Relaxed structures: CuGaO2

The crystal structure of CuGaO2 was changed from Cmmm (form 1) to P63/mmc or Cmmm (form 2). The composition was held, and the atoms and the lattice relaxed within each structure's symmetry.

CuGaO2 (Cmmm), started as Cmmm (form 1), spin-polarized, unstable to distortion according to a learned potential, relaxed in PBE (VASP):
{"group": "Cmmm", "cell": {"a": 7.718, "b": 8.627, "c": 3.126}, "sites": [["Cu", "4j", 0, 0.1864, 0.5], ["Ga", "4g", 0.1797, 0.5, 0], ["O", "4h", 0.1863, 0, 0.5], ["O", "4i", 0, 0.3443, 0]]}
